Crystal record: Bi5SbTe2S7 (Cm)

This crystal was derived from Bi5SbTe9 (Cm; itself made from Bi2Te3 by substitution) by replacing 77.8% of the Te by S in an ordered pattern.

The geometry is from r2SCAN+D3(BJ) (VASP, 450 eV cutoff) under symmetry constraints. Single-point runs followed with the hybrid PBE0 (VASP).

Computing times, on virtual CPUs of a shared Intel Xeon server
Method | k-points | One run
r2SCAN+D3(BJ) (VASP) | 5×2×5 | 4.6 min on 4 CPUs
r2SCAN+D4 (VASP) | 5×2×5 | 6.1 min on 4 CPUs
PBE0 (VASP) | 3×1×3 | 4.9 min on 2 CPUs
One run is the wall time to compute the 15-atom cell from scratch, at fixed geometry with those k-points, plus any analysis of its bands, orbitals and charges, which differs between methods.

Spin-orbit coupling is left out of the properties listed below, though the crystal holds Bi, Sb and Te. The formation energy's elemental references include the S8 molecule.

The crystal is monoclinic (Cm). Its primitive cell in extended XYZ format, in Å:
15
Lattice="0 4.0766 0 -2.3123 0 9.6808 10.586 -2.0383 0.0451" pbc="T T T"
Sb 2.454 0 1.915
S 3.552 2.038 6.465
S 8.232 2.038 9.699
S 8.228 2.038 3.224
S 0.053 0 6.5
S 6.998 0 0.086
S 4.609 0 3.247
S 3.588 2.038 0.022
Te 7.114 0 6.042
Te 1.255 2.038 3.639
Bi 5.859 2.038 1.805
Bi 5.876 2.038 7.836
Bi 2.39 0 7.904
Bi 9.392 0 1.818
Bi -1.097 2.038 7.924

Property | Method and value
Band gap (eV) | r2SCAN+D3(BJ) gives 0.67, PBE0 gives 1.44
Formation energy (eV/atom) | r2SCAN+D3(BJ) gives −0.406
Volume per atom (Å³) | r2SCAN+D3(BJ) gives 27.88
Harmonic-mean electron mass (m_e) | r2SCAN+D3(BJ) gives 0.189

In r2SCAN+D3(BJ) the gap is direct; the valence edge is mainly S p and Te p; the conduction edge is mainly Bi p and S s. Local-orbital LDA in the program PySCF disagrees on the band gap, giving 0.30 eV.

At 0 K, the machine-learned potential MACE-MPA-0+D3(BJ) finds no imaginary vibration in a supercell of 60 atoms. Its r2SCAN+D3(BJ) energy of mixing from Bi5SbTe9 and Bi5SbS9 in the Cm structure is −7 meV/atom.